Relaxed structures: Ga2Al2Sb3As

Films of Ga2Al2Sb3As with (11-20) faces were cut to different thicknesses. Each has the bulk's composition, and bare surfaces. Indices refer to the conventional cell of the ordered crystal (R3m). The in-plane lattice was held at the bulk's, and all atoms relaxed.

The (11-20) surface of Ga2Al2Sb3As (R3m), 4.3 Å film, relaxed in PBE:
16
Lattice="14.2964 0.0003 0 -1.3102 7.3805 0 0 0 15.164" pbc="T T F"
Sb 9.656 0.255 6.15
Sb 12.304 5.69 6.149
Sb 5.681 2.173 6.171
As 1.824 3.921 6.473
Ga 7.212 0.262 7.25
Ga 3.256 2.072 7.301
Al 9.878 5.752 7.298
Al -0.457 3.862 7.375
Al 0.198 0.172 7.789
Al 10.534 2.062 7.866
Ga 6.556 3.952 7.914
Ga 2.601 5.762 7.863
As 2.479 0.231 8.691
Sb 12.959 2 9.015
Sb 9.001 3.945 9.014
Sb 5.026 5.863 8.993

The (11-20) surface of Ga2Al2Sb3As (R3m), 6.5 Å film, relaxed in PBE:
24
Lattice="14.2964 0.0003 0 -1.3102 7.3805 0 0 0 17.328" pbc="T T F"
Sb 9.769 0.5 6.186
Sb 5.741 2.337 6.2
Sb 12.461 6.058 6.204
As 1.959 4.131 6.436
Ga 7.204 0.21 6.883
Al 9.902 5.764 6.939
Ga 3.207 2.051 7.023
Al -0.422 3.932 6.968
As 2.497 0.264 8.664
Al 10.292 1.52 8.664
Sb 12.955 2.08 8.664
Ga 6.292 3.392 8.664
Sb 8.988 3.912 8.664
Ga 2.344 5.303 8.664
Sb 5.021 5.791 8.664
Al 13.019 7.118 8.664
Ga 3.207 2.051 10.305
Ga 7.204 0.21 10.445
Al -0.422 3.932 10.36
Al 9.902 5.764 10.389
As 1.959 4.131 10.892
Sb 9.769 0.5 11.142
Sb 5.741 2.337 11.128
Sb 12.461 6.058 11.124

The (11-20) surface of Ga2Al2Sb3As (R3m), 8.7 Å film, relaxed in PBE:
32
Lattice="14.2964 0.0003 0 -1.3102 7.3805 0 0 0 19.4919" pbc="T T F"
Sb 9.754 0.502 6.126
Sb 5.714 2.326 6.149
Sb 12.48 6.047 6.122
As 1.971 4.134 6.522
Ga 7.218 0.281 6.975
Al 9.951 5.851 6.998
Al -0.406 3.997 7.093
Ga 3.248 2.085 7.174
Al 10.331 1.647 8.506
Ga 6.382 3.538 8.475
Al -1.25 7.211 8.494
Ga 2.404 5.402 8.645
As 2.507 0.309 8.749
Sb 9.037 4.01 8.697
Sb 12.985 2.14 8.752
Sb 5.068 5.874 8.757
Sb 5.723 2.183 10.735
As 1.852 4 10.743
Sb 12.329 5.83 10.74
Sb 9.692 0.319 10.795
Ga 3.06 1.712 10.847
Al -0.594 3.521 10.998
Al 9.676 5.338 10.986
Ga 5.726 7.228 11.017
Ga 2.593 5.775 12.318
Al 0.249 0.307 12.399
Al 10.606 2.161 12.494
Ga 6.563 3.971 12.517
As 2.626 0.443 12.97
Sb 5.059 6.017 13.342
Sb 13.135 2.357 13.37
Sb 9.099 4.192 13.366

The (11-20) surface of Ga2Al2Sb3As (R3m), 10.8 Å film, relaxed in PBE:
40
Lattice="14.2964 0.0003 0 -1.3102 7.3805 0 0 0 21.6559" pbc="T T F"
Sb 9.77 0.545 6.137
Sb 5.722 2.365 6.19
Sb 12.51 6.109 6.165
As 2.011 4.168 6.567
Ga 7.227 0.3 6.932
Al 9.96 5.88 6.961
Al -0.377 4.032 7.051
Ga 3.262 2.105 7.205
Al 10.345 1.676 8.529
Ga 6.366 3.546 8.545
Sb 9.03 4.019 8.617
Al -1.235 7.237 8.565
Sb 12.992 2.159 8.653
Ga 2.407 5.403 8.725
Sb 5.059 5.882 8.674
As 2.521 0.318 8.779
Sb 9.729 0.383 10.828
Ga 3.066 1.739 10.828
Sb 5.734 2.23 10.828
Al -0.582 3.58 10.828
As 1.877 4.05 10.828
Al 9.713 5.405 10.828
Sb 12.373 5.908 10.828
Ga 5.781 7.295 10.828
As 2.521 0.318 12.877
Ga 2.407 5.403 12.931
Sb 12.992 2.159 13.003
Sb 9.03 4.019 13.039
Sb 5.059 5.882 12.982
Al 10.345 1.676 13.127
Ga 6.366 3.546 13.111
Al -1.235 7.237 13.09
Ga 3.262 2.105 14.451
Al -0.377 4.032 14.605
Ga 7.227 0.3 14.723
Al 9.96 5.88 14.695
As 2.011 4.168 15.089
Sb 9.77 0.545 15.519
Sb 5.722 2.365 15.465
Sb 12.51 6.109 15.49
